Relaxed structures: Ti2V2C3N

In Ti2V2C3N, every Ti atom was replaced by Zr, Nb or Hf. Each began in the structure of Ti2V2C3N, and the atoms and the lattice relaxed within its symmetry.

Ti2V2C3N (R-3m), relaxed in r2SCAN+SOC (our DFT code):
{"group": "R-3m", "cell": {"a": 2.98, "c": 29.123}, "sites": [["C", "3b", 0, 0, 0.5], ["C", "6c", 0, 0, 0.2479], ["N", "3a", 0, 0, 0], ["Ti", "6c", 0, 0, 0.3768], ["V", "6c", 0, 0, 0.1262]]}

Ti2V2C3N (R-3m), relaxed in HISS (our DFT code):
{"group": "R-3m", "cell": {"a": 2.948, "c": 28.735}, "sites": [["C", "3b", 0, 0, 0.5], ["C", "6c", 0, 0, 0.2477], ["N", "3a", 0, 0, 0], ["Ti", "6c", 0, 0, 0.3773], ["V", "6c", 0, 0, 0.1268]]}

Zr2V2C3N (R-3m), relaxed in r2SCAN (our DFT code):
{"group": "R-3m", "cell": {"a": 3.16, "c": 29.795}, "sites": [["C", "3b", 0, 0, 0.5], ["C", "6c", 0, 0, 0.2427], ["N", "3a", 0, 0, 0], ["V", "6c", 0, 0, 0.1307], ["Zr", "6c", 0, 0, 0.3811]]}

Zr2V2C3N (R-3m), relaxed in PBEsol (our DFT code):
{"group": "R-3m", "cell": {"a": 3.128, "c": 29.684}, "sites": [["C", "3b", 0, 0, 0.5], ["C", "6c", 0, 0, 0.2421], ["N", "3a", 0, 0, 0], ["V", "6c", 0, 0, 0.1302], ["Zr", "6c", 0, 0, 0.3805]]}

Zr2V2C3N (R-3m), relaxed in vdW-DF2 (VASP):
{"group": "R-3m", "cell": {"a": 3.231, "c": 30.361}, "sites": [["C", "3b", 0, 0, 0.5], ["C", "6c", 0, 0, 0.2434], ["N", "3a", 0, 0, 0], ["V", "6c", 0, 0, 0.131], ["Zr", "6c", 0, 0, 0.3813]]}

Zr2V2C3N (R-3m), relaxed in r2SCAN+SOC (our DFT code):
{"group": "R-3m", "cell": {"a": 3.16, "c": 29.796}, "sites": [["C", "3b", 0, 0, 0.5], ["C", "6c", 0, 0, 0.2427], ["N", "3a", 0, 0, 0], ["V", "6c", 0, 0, 0.1307], ["Zr", "6c", 0, 0, 0.3811]]}

Zr2V2C3N (R-3m), relaxed in HSE06 (our DFT code):
{"group": "R-3m", "cell": {"a": 3.149, "c": 29.413}, "sites": [["C", "3b", 0, 0, 0.5], ["C", "6c", 0, 0, 0.2424], ["N", "3a", 0, 0, 0], ["V", "6c", 0, 0, 0.1313], ["Zr", "6c", 0, 0, 0.3816]]}

Nb2V2C3N (R-3m), relaxed in r2SCAN (our DFT code):
{"group": "R-3m", "cell": {"a": 3.044, "c": 29.914}, "sites": [["C", "3b", 0, 0, 0.5], ["C", "6c", 0, 0, 0.2442], ["N", "3a", 0, 0, 0], ["Nb", "6c", 0, 0, 0.3799], ["V", "6c", 0, 0, 0.1258]]}

Nb2V2C3N (R-3m), relaxed in PBEsol (our DFT code):
{"group": "R-3m", "cell": {"a": 3.024, "c": 29.682}, "sites": [["C", "3b", 0, 0, 0.5], ["C", "6c", 0, 0, 0.244], ["N", "3a", 0, 0, 0], ["Nb", "6c", 0, 0, 0.3796], ["V", "6c", 0, 0, 0.1259]]}

Nb2V2C3N (R-3m), relaxed in vdW-DF2 (VASP):
{"group": "R-3m", "cell": {"a": 3.111, "c": 30.565}, "sites": [["C", "3b", 0, 0, 0.5], ["C", "6c", 0, 0, 0.2444], ["N", "3a", 0, 0, 0], ["Nb", "6c", 0, 0, 0.3802], ["V", "6c", 0, 0, 0.1256]]}

Nb2V2C3N (R-3m), relaxed in r2SCAN+SOC (our DFT code):
{"group": "R-3m", "cell": {"a": 3.044, "c": 29.915}, "sites": [["C", "3b", 0, 0, 0.5], ["C", "6c", 0, 0, 0.2442], ["N", "3a", 0, 0, 0], ["Nb", "6c", 0, 0, 0.3799], ["V", "6c", 0, 0, 0.1257]]}

Nb2V2C3N (R-3m), relaxed in HSE06 (our DFT code):
{"group": "R-3m", "cell": {"a": 3.019, "c": 29.719}, "sites": [["C", "3b", 0, 0, 0.5], ["C", "6c", 0, 0, 0.2437], ["N", "3a", 0, 0, 0], ["Nb", "6c", 0, 0, 0.38], ["V", "6c", 0, 0, 0.1255]]}

Hf2V2C3N (R-3m), relaxed in PBEsol (our DFT code):
{"group": "R-3m", "cell": {"a": 3.113, "c": 29.454}, "sites": [["C", "3b", 0, 0, 0.5], ["C", "6c", 0, 0, 0.2433], ["Hf", "6c", 0, 0, 0.3805], ["N", "3a", 0, 0, 0], ["V", "6c", 0, 0, 0.1301]]}

Hf2V2C3N (R-3m), relaxed in vdW-DF2 (VASP):
{"group": "R-3m", "cell": {"a": 3.21, "c": 30.189}, "sites": [["C", "3b", 0, 0, 0.5], ["C", "6c", 0, 0, 0.2446], ["Hf", "6c", 0, 0, 0.3812], ["N", "3a", 0, 0, 0], ["V", "6c", 0, 0, 0.1309]]}

Hf2V2C3N (R-3m), relaxed in r2SCAN+SOC (our DFT code):
{"group": "R-3m", "cell": {"a": 3.139, "c": 29.572}, "sites": [["C", "3b", 0, 0, 0.5], ["C", "6c", 0, 0, 0.2441], ["Hf", "6c", 0, 0, 0.381], ["N", "3a", 0, 0, 0], ["V", "6c", 0, 0, 0.1306]]}

Hf2V2C3N (R-3m), relaxed in HISS (our DFT code):
{"group": "R-3m", "cell": {"a": 3.123, "c": 29.205}, "sites": [["C", "3b", 0, 0, 0.5], ["C", "6c", 0, 0, 0.2433], ["Hf", "6c", 0, 0, 0.3817], ["N", "3a", 0, 0, 0], ["V", "6c", 0, 0, 0.1316]]}

Hf2V2C3N (R-3m), relaxed in HSE06 (our DFT code):
{"group": "R-3m", "cell": {"a": 3.134, "c": 29.318}, "sites": [["C", "3b", 0, 0, 0.5], ["C", "6c", 0, 0, 0.2433], ["Hf", "6c", 0, 0, 0.3815], ["N", "3a", 0, 0, 0], ["V", "6c", 0, 0, 0.1312]]}

Zr2V2C3N (R-3m), held on the lattice of Ti2V2C3N, relaxed in r2SCAN (our DFT code):
{"group": "R-3m", "cell": {"a": 2.98, "c": 29.125}, "sites": [["C", "3b", 0, 0, 0.5], ["C", "6c", 0, 0, 0.2414], ["N", "3a", 0, 0, 0], ["V", "6c", 0, 0, 0.1296], ["Zr", "6c", 0, 0, 0.3799]]}

Zr2V2C3N (R-3m), held on the lattice of Ti2V2C3N, relaxed in PBEsol (our DFT code):
{"group": "R-3m", "cell": {"a": 2.959, "c": 28.929}, "sites": [["C", "3b", 0, 0, 0.5], ["C", "6c", 0, 0, 0.2411], ["N", "3a", 0, 0, 0], ["V", "6c", 0, 0, 0.1295], ["Zr", "6c", 0, 0, 0.3797]]}

Zr2V2C3N (R-3m), held on the lattice of Ti2V2C3N, relaxed in vdW-DF2 (VASP):
{"group": "R-3m", "cell": {"a": 3.042, "c": 29.727}, "sites": [["C", "3b", 0, 0, 0.5], ["C", "6c", 0, 0, 0.2417], ["N", "3a", 0, 0, 0], ["V", "6c", 0, 0, 0.1296], ["Zr", "6c", 0, 0, 0.3801]]}

Zr2V2C3N (R-3m), held on the lattice of Ti2V2C3N, relaxed in r2SCAN+SOC (our DFT code):
{"group": "R-3m", "cell": {"a": 2.98, "c": 29.122}, "sites": [["C", "3b", 0, 0, 0.5], ["C", "6c", 0, 0, 0.2414], ["N", "3a", 0, 0, 0], ["V", "6c", 0, 0, 0.1296], ["Zr", "6c", 0, 0, 0.3799]]}

Zr2V2C3N (R-3m), held on the lattice of Ti2V2C3N, relaxed in HSE06 (our DFT code):
{"group": "R-3m", "cell": {"a": 2.961, "c": 28.869}, "sites": [["C", "3b", 0, 0, 0.5], ["C", "6c", 0, 0, 0.2412], ["N", "3a", 0, 0, 0], ["V", "6c", 0, 0, 0.1298], ["Zr", "6c", 0, 0, 0.3799]]}
